Relaxed structures: NbSi2C3

In NbSi2C3, every Nb atom was replaced by Zr, Hf or Ta. Each began in the structure of NbSi2C3, and the atoms and the lattice relaxed within its symmetry.

HfSi2C3 (I-4m2), relaxed in PBEsol (VASP):
{"group": "I-4m2", "cell": {"a": 3.221, "c": 13.932}, "sites": [["C", "2a", 0, 0, 0], ["C", "4e", 0, 0, 0.3492], ["Hf", "2c", 0, 0.5, 0.25], ["Si", "4f", 0, 0.5, 0.5769]]}
